Relaxed structures: Y3CoAl3Si2

Shear strain was applied to Y3CoAl3Si2 between [0001] and [1-100]. The strain is the decrease of the right angle between them, in hundredths of a radian. Indices refer to the conventional cell of the ordered crystal (P-62m). Only the atoms relaxed in the strained cells.

Y3CoAl3Si2 (P-62m), relaxed in PBEsol (Quantum ESPRESSO):
{"group": "P-62m", "cell": {"a": 6.799, "c": 4.114}, "sites": [["Al", "3g", 0, 0.7695, 0.5], ["Co", "1a", 0, 0, 0], ["Si", "2d", "1/3", "2/3", 0.5], ["Y", "3f", 0, 0.4054, 0]]}

Y3CoAl3Si2 (P-62m), relaxed in N12 (VASP):
{"group": "P-62m", "cell": {"a": 6.746, "c": 4.111}, "sites": [["Al", "3g", 0, 0.7699, 0.5], ["Co", "1a", 0, 0, 0], ["Si", "2d", "1/3", "2/3", 0.5], ["Y", "3f", 0, 0.4093, 0]]}

Y3CoAl3Si2 (P-62m), relaxed in rVV10 (our DFT code):
{"group": "P-62m", "cell": {"a": 6.877, "c": 4.172}, "sites": [["Al", "3g", 0, 0.7699, 0.5], ["Co", "1a", 0, 0, 0], ["Si", "2d", "1/3", "2/3", 0.5], ["Y", "3f", 0, 0.4063, 0]]}

Y3CoAl3Si2 (P-62m), relaxed in r2SCAN+rVV10 (our DFT code):
{"group": "P-62m", "cell": {"a": 6.837, "c": 4.149}, "sites": [["Al", "3g", 0, 0.7707, 0.5], ["Co", "1a", 0, 0, 0], ["Si", "2d", "1/3", "2/3", 0.5], ["Y", "3f", 0, 0.4051, 0]]}

Y3CoAl3Si2 (P-62m), relaxed in HSE06 (our DFT code):
{"group": "P-62m", "cell": {"a": 6.835, "c": 4.151}, "sites": [["Al", "3g", 0, 0.7691, 0.5], ["Co", "1a", 0, 0, 0], ["Si", "2d", "1/3", "2/3", 0.5], ["Y", "3f", 0, 0.4033, 0]]}

Y3CoAl3Si2 (P-62m), +1.5% shear strain between [0001] and [1-100], relaxed in r2SCAN (our DFT code):
{"group": "C2", "cell": {"a": 11.871, "b": 6.853, "c": 4.157, "beta": 90.86}, "sites": [["Al", "2b", 0, 0.7709, 0.5], ["Al", "4c", 0.1145, 0.1145, 0.4991], ["Co", "2a", 0, 0, 0], ["Si", "4c", 0.1667, 0.5, 0.5], ["Y", "2a", 0, 0.4048, 0], ["Y", "4c", 0.2024, 0.7976, 0.0003]]}

Y3CoAl3Si2 (P-62m), +1.5% shear strain between [0001] and [1-100], relaxed in PBEsol (Quantum ESPRESSO):
{"group": "C2", "cell": {"a": 11.777, "b": 6.799, "c": 4.115, "beta": 90.86}, "sites": [["Al", "2b", 0, 0.7695, 0.5], ["Al", "4c", 0.1153, 0.1152, 0.4993], ["Co", "2a", 0, 0, 0], ["Si", "4c", 0.1667, 0.5, 0.5], ["Y", "2a", 0, 0.4053, 0], ["Y", "4c", 0.2027, 0.7973, 0.0002]]}

Y3CoAl3Si2 (P-62m), +1.5% shear strain between [0001] and [1-100], relaxed in N12 (VASP):
{"group": "C2", "cell": {"a": 11.683, "b": 6.745, "c": 4.111, "beta": 90.86}, "sites": [["Al", "2b", 0, 0.7698, 0.5], ["Al", "4c", 0.1151, 0.115, 0.4991], ["Co", "2a", 0, 0, 0], ["Si", "4c", 0.1667, 0.5, 0.5], ["Y", "2a", 0, 0.4093, 0], ["Y", "4c", 0.2046, 0.7954, 0]]}

Y3CoAl3Si2 (P-62m), +1.5% shear strain between [0001] and [1-100], relaxed in rVV10 (our DFT code):
{"group": "C2", "cell": {"a": 11.911, "b": 6.877, "c": 4.172, "beta": 90.86}, "sites": [["Al", "2b", 0, 0.7699, 0.5], ["Al", "4c", 0.1151, 0.1151, 0.4993], ["Co", "2a", 0, 0, 0], ["Si", "4c", 0.1667, 0.5, 0.5], ["Y", "2a", 0, 0.4062, 0], ["Y", "4c", 0.2031, 0.7969, 0.0001]]}

Y3CoAl3Si2 (P-62m), +1.5% shear strain between [0001] and [1-100], relaxed in r2SCAN+rVV10 (our DFT code):
{"group": "C2", "cell": {"a": 11.842, "b": 6.837, "c": 4.149, "beta": 90.86}, "sites": [["Al", "2b", 0, 0.7707, 0.5], ["Al", "4c", 0.1147, 0.1147, 0.4992], ["Co", "2a", 0, 0, 0], ["Si", "4c", 0.1667, 0.5, 0.5], ["Y", "2a", 0, 0.4051, 0], ["Y", "4c", 0.2025, 0.7975, 0.0003]]}

Y3CoAl3Si2 (P-62m), +1.5% shear strain between [0001] and [1-100], relaxed in HSE06 (our DFT code):
{"group": "C2", "cell": {"a": 11.84, "b": 6.835, "c": 4.15, "beta": 90.86}, "sites": [["Al", "2b", 0, 0.7691, 0.5], ["Al", "4c", 0.1154, 0.1154, 0.4991], ["Co", "2a", 0, 0.9999, 0], ["Si", "4c", 0.1667, 0.5, 0.5], ["Y", "2a", 0, 0.4033, 0], ["Y", "4c", 0.2017, 0.7983, 0.0003]]}

Y3CoAl3Si2 (P-62m), +3% shear strain between [0001] and [1-100], relaxed in r2SCAN (our DFT code):
{"group": "C2", "cell": {"a": 11.872, "b": 6.853, "c": 4.157, "beta": 91.72}, "sites": [["Al", "2b", 0, 0.7709, 0.5], ["Al", "4c", 0.1146, 0.1145, 0.4983], ["Co", "2a", 0, 0.9998, 0], ["Si", "4c", 0.1667, 0.5001, 0.5], ["Y", "2a", 0, 0.4048, 0], ["Y", "4c", 0.2024, 0.7976, 0.0006]]}

Y3CoAl3Si2 (P-62m), +3% shear strain between [0001] and [1-100], relaxed in PBEsol (Quantum ESPRESSO):
{"group": "C2", "cell": {"a": 11.778, "b": 6.799, "c": 4.115, "beta": 91.72}, "sites": [["Al", "2b", 0, 0.7695, 0.5], ["Al", "4c", 0.1153, 0.1153, 0.4986], ["Co", "2a", 0, 0.9998, 0], ["Si", "4c", 0.1667, 0.5002, 0.5], ["Y", "2a", 0, 0.4053, 0], ["Y", "4c", 0.2027, 0.7973, 0.0004]]}

Y3CoAl3Si2 (P-62m), +3% shear strain between [0001] and [1-100], relaxed in N12 (VASP):
{"group": "C2", "cell": {"a": 11.684, "b": 6.745, "c": 4.111, "beta": 91.72}, "sites": [["Al", "2b", 0, 0.7697, 0.5], ["Al", "4c", 0.1151, 0.115, 0.4981], ["Co", "2a", 0, 0, 0], ["Si", "4c", 0.1667, 0.5002, 0.5], ["Y", "2a", 0, 0.4092, 0], ["Y", "4c", 0.2046, 0.7954, 0.9999]]}

Y3CoAl3Si2 (P-62m), +3% shear strain between [0001] and [1-100], relaxed in rVV10 (our DFT code):
{"group": "C2", "cell": {"a": 11.912, "b": 6.877, "c": 4.172, "beta": 91.72}, "sites": [["Al", "2b", 0, 0.7698, 0.5], ["Al", "4c", 0.1151, 0.1151, 0.4987], ["Co", "2a", 0, 0.9998, 0], ["Si", "4c", 0.1667, 0.5002, 0.5], ["Y", "2a", 0, 0.4062, 0], ["Y", "4c", 0.2031, 0.7969, 0.0002]]}

Y3CoAl3Si2 (P-62m), +3% shear strain between [0001] and [1-100], relaxed in r2SCAN+rVV10 (our DFT code):
{"group": "C2", "cell": {"a": 11.843, "b": 6.837, "c": 4.149, "beta": 91.72}, "sites": [["Al", "2b", 0, 0.7707, 0.5], ["Al", "4c", 0.1147, 0.1146, 0.4983], ["Co", "2a", 0, 0.9998, 0], ["Si", "4c", 0.1667, 0.5001, 0.5], ["Y", "2a", 0, 0.405, 0], ["Y", "4c", 0.2025, 0.7975, 0.0005]]}

Y3CoAl3Si2 (P-62m), +3% shear strain between [0001] and [1-100], relaxed in HSE06 (our DFT code):
{"group": "C2", "cell": {"a": 11.841, "b": 6.835, "c": 4.151, "beta": 91.72}, "sites": [["Al", "2b", 0, 0.7691, 0.5], ["Al", "4c", 0.1155, 0.1154, 0.4981], ["Co", "2a", 0, 0.9999, 0], ["Si", "4c", 0.1667, 0.5001, 0.5], ["Y", "2a", 0, 0.4033, 0], ["Y", "4c", 0.2016, 0.7983, 0.0007]]}

Y3CoAl3Si2 (P-62m), +4.5% shear strain between [0001] and [1-100], relaxed in r2SCAN (our DFT code):
{"group": "C2", "cell": {"a": 11.874, "b": 6.853, "c": 4.158, "beta": 92.58}, "sites": [["Al", "2b", 0, 0.7709, 0.5], ["Al", "4c", 0.1146, 0.1145, 0.4975], ["Co", "2a", 0, 0.9996, 0], ["Si", "4c", 0.1668, 0.5003, 0.5], ["Y", "2a", 0, 0.4047, 0], ["Y", "4c", 0.2024, 0.7976, 0.0009]]}

Y3CoAl3Si2 (P-62m), +4.5% shear strain between [0001] and [1-100], relaxed in PBEsol (Quantum ESPRESSO):
{"group": "C2", "cell": {"a": 11.78, "b": 6.799, "c": 4.115, "beta": 92.58}, "sites": [["Al", "2b", 0, 0.7694, 0.5], ["Al", "4c", 0.1153, 0.1153, 0.4979], ["Co", "2a", 0, 0.9996, 0], ["Si", "4c", 0.1668, 0.5003, 0.5], ["Y", "2a", 0, 0.4052, 0], ["Y", "4c", 0.2026, 0.7973, 0.0005]]}

Y3CoAl3Si2 (P-62m), +4.5% shear strain between [0001] and [1-100], relaxed in N12 (VASP):
{"group": "C2", "cell": {"a": 11.685, "b": 6.745, "c": 4.112, "beta": 92.58}, "sites": [["Al", "2b", 0, 0.7694, 0.5], ["Al", "4c", 0.1152, 0.115, 0.4969], ["Co", "2a", 0, 0.9999, 0], ["Si", "4c", 0.1668, 0.5003, 0.5], ["Y", "2a", 0, 0.4091, 0], ["Y", "4c", 0.2046, 0.7954, 0.9999]]}

Y3CoAl3Si2 (P-62m), +4.5% shear strain between [0001] and [1-100], relaxed in rVV10 (our DFT code):
{"group": "C2", "cell": {"a": 11.913, "b": 6.877, "c": 4.173, "beta": 92.58}, "sites": [["Al", "2b", 0, 0.7698, 0.5], ["Al", "4c", 0.1151, 0.1151, 0.4981], ["Co", "2a", 0, 0.9996, 0], ["Si", "4c", 0.1668, 0.5003, 0.5], ["Y", "2a", 0, 0.4061, 0], ["Y", "4c", 0.2031, 0.7969, 0.0004]]}

Y3CoAl3Si2 (P-62m), +4.5% shear strain between [0001] and [1-100], relaxed in r2SCAN+rVV10 (our DFT code):
{"group": "C2", "cell": {"a": 11.844, "b": 6.837, "c": 4.15, "beta": 92.58}, "sites": [["Al", "2b", 0, 0.7706, 0.5], ["Al", "4c", 0.1147, 0.1146, 0.4975], ["Co", "2a", 0, 0.9996, 0], ["Si", "4c", 0.1668, 0.5003, 0.5], ["Y", "2a", 0, 0.4049, 0], ["Y", "4c", 0.2025, 0.7975, 0.0008]]}

Y3CoAl3Si2 (P-62m), +4.5% shear strain between [0001] and [1-100], relaxed in HSE06 (our DFT code):
{"group": "C2", "cell": {"a": 11.842, "b": 6.835, "c": 4.151, "beta": 92.58}, "sites": [["Al", "2b", 0, 0.7691, 0.5], ["Al", "4c", 0.1155, 0.1154, 0.4972], ["Co", "2a", 0, 0.9997, 0], ["Si", "4c", 0.1668, 0.5003, 0.5], ["Y", "2a", 0, 0.4032, 0], ["Y", "4c", 0.2016, 0.7983, 0.001]]}
